Relaxed structures: FeS2

One point defect at a time was put into FeS2: Fe vacancy; H interstitial. The perfect cell has 48 atoms. Its lattice was held, and the atoms relaxed.

A neutral Fe vacancy in FeS2 (Pnnm), 48-atom cell, spin-polarized, relaxed in r2SCAN:
{"group": "C2/m", "cell": {"a": 13.971, "b": 13.517, "c": 8.862, "beta": 129.37}, "sites": [["Fe", "2a", 0, 0, 0], ["Fe", "2b", 0, 0.5, 0], ["Fe", "2d", 0, 0.5, 0.5], ["Fe", "4g", 0, 0.2511, 0], ["Fe", "4h", 0, 0.2459, 0.5], ["Fe", "8j", 0.2488, 0.3752, 0.4991], ["Fe", "8j", 0.2498, 0.3738, 0.9978], ["S", "4i", 0.1892, 0, 0.0897], ["S", "4i", 0.1892, 0.5, 0.5888], ["S", "4i", 0.1902, 0, 0.5904], ["S", "4i", 0.1912, 0.5, 0.0945], ["S", "8j", 0.0596, 0.1261, 0.21], ["S", "8j", 0.0609, 0.3751, 0.2109], ["S", "8j", 0.0611, 0.3753, 0.7111], ["S", "8j", 0.0621, 0.1284, 0.7192], ["S", "8j", 0.1894, 0.2506, 0.0899], ["S", "8j", 0.19, 0.2486, 0.5898]]}

A neutral Fe vacancy in FeS2 (Pnnm), 48-atom cell, spin-polarized, relaxed in PBEsol:
{"group": "C2/m", "cell": {"a": 13.786, "b": 13.378, "c": 8.735, "beta": 129.31}, "sites": [["Fe", "2a", 0, 0, 0], ["Fe", "2c", 0, 0, 0.5], ["Fe", "2d", 0, 0.5, 0.5], ["Fe", "4g", 0, 0.2539, 0], ["Fe", "4h", 0, 0.2488, 0.5], ["Fe", "8j", 0.2493, 0.1248, 0.4992], ["Fe", "8j", 0.2496, 0.1259, 0.0016], ["S", "4i", 0.1876, 0.5, 0.7897], ["S", "4i", 0.1876, 0, 0.2912], ["S", "4i", 0.1879, 0.5, 0.2904], ["S", "4i", 0.1891, 0, 0.7898], ["S", "8j", 0.0609, 0.3743, 0.4133], ["S", "8j", 0.0625, 0.1252, 0.9162], ["S", "8j", 0.0627, 0.125, 0.4156], ["S", "8j", 0.0637, 0.3732, 0.9103], ["S", "8j", 0.1877, 0.2494, 0.7901], ["S", "8j", 0.1877, 0.2512, 0.2906]]}

A neutral H interstitial in FeS2 (Pnnm), 48-atom cell, relaxed in r2SCAN:
49
Lattice="-8.8617 0 0 4.4309 5.4005 6.7585 -4.4309 5.4005 -6.7585" pbc="T T T"
S -11.967 4.726 -5.069
S -7.529 4.727 -5.069
S -10.175 6.031 -5.069
S -5.745 6.05 -5.069
S -9.747 3.353 -3.38
S -5.316 3.351 -3.386
Fe -8.85 5.395 -3.377
Fe -4.421 5.391 -3.381
S -7.934 7.413 -3.36
S -3.535 7.423 -3.368
Fe -6.644 2.691 -1.707
Fe -2.201 2.687 -1.69
S -7.537 4.729 -1.695
S -3.097 4.729 -1.693
S -5.74 6.055 -1.694
S -1.312 6.052 -1.682
Fe -6.632 8.088 -1.689
Fe -2.213 8.092 -1.672
S -5.321 3.385 -0.08
S -7.966 2.022 -0.011
S -3.503 2.013 -0.02
S -0.885 3.353 0.002
Fe -8.85 5.388 0.002
Fe -4.428 5.393 -0.008
S -7.956 7.429 0
S -3.53 7.43 0.007
S -5.316 8.753 0.001
S -0.885 8.751 0.007
Fe -8.852 10.791 0.001
Fe -4.419 10.795 -0.002
Fe -6.578 2.698 1.69
Fe -2.217 2.687 1.69
H -5.118 2.888 1.69
S -7.522 4.742 1.69
S -3.105 4.728 1.69
S -5.742 6.058 1.69
S -1.308 6.054 1.69
Fe -6.637 8.092 1.69
Fe -2.206 8.089 1.69
S -0.885 3.353 3.377
Fe -4.428 5.393 3.387
Fe 0.012 5.388 3.377
S -3.53 7.43 3.372
S 0.905 7.429 3.38
S -5.321 3.385 3.46
S -3.097 4.729 5.073
S 1.325 4.729 5.074
S -1.312 6.052 5.062
S 3.122 6.055 5.073

A neutral H interstitial in FeS2 (Pnnm), 48-atom cell, relaxed in PBEsol:
49
Lattice="-8.7347 0 0 4.3673 5.3331 6.6889 -4.3673 5.3331 -6.6889" pbc="T T T"
S -11.828 4.646 -5.017
S -7.449 4.653 -5.017
S -10.008 5.961 -5.017
S -5.641 5.995 -5.017
S -5.267 3.33 -3.351
S -9.633 3.33 -3.345
Fe -8.727 5.329 -3.342
Fe -4.358 5.326 -3.347
S -7.802 7.308 -3.325
S -3.455 7.315 -3.336
Fe -6.55 2.662 -1.687
Fe -2.17 2.658 -1.673
S -7.454 4.658 -1.677
S -3.077 4.656 -1.676
S -5.635 6 -1.677
S -1.27 5.996 -1.665
Fe -6.537 7.991 -1.671
Fe -2.183 7.995 -1.657
S -5.271 3.364 -0.079
S -7.822 1.982 -0.009
S -3.435 1.975 -0.02
S -0.899 3.333 0.006
Fe -8.724 5.324 0.002
Fe -4.365 5.329 -0.006
S -7.818 7.322 -0.001
S -3.456 7.323 0.008
S -5.266 8.663 0.001
S -0.9 8.663 0.006
Fe -8.725 10.66 0.003
Fe -4.359 10.662 -0.002
Fe -6.474 2.664 1.672
H -4.981 2.718 1.672
Fe -2.193 2.658 1.672
S -7.44 4.669 1.672
S -3.089 4.658 1.672
S -5.633 6.003 1.672
S -1.265 5.999 1.672
Fe -6.544 7.992 1.672
Fe -2.175 7.992 1.672
S -0.899 3.333 3.338
Fe 0.011 5.324 3.342
S -3.456 7.323 3.337
S 0.917 7.322 3.345
S -5.271 3.364 3.424
Fe -4.365 5.329 3.35
S -3.077 4.656 5.021
S 1.28 4.658 5.021
S -1.27 5.996 5.009
S 3.1 6 5.021
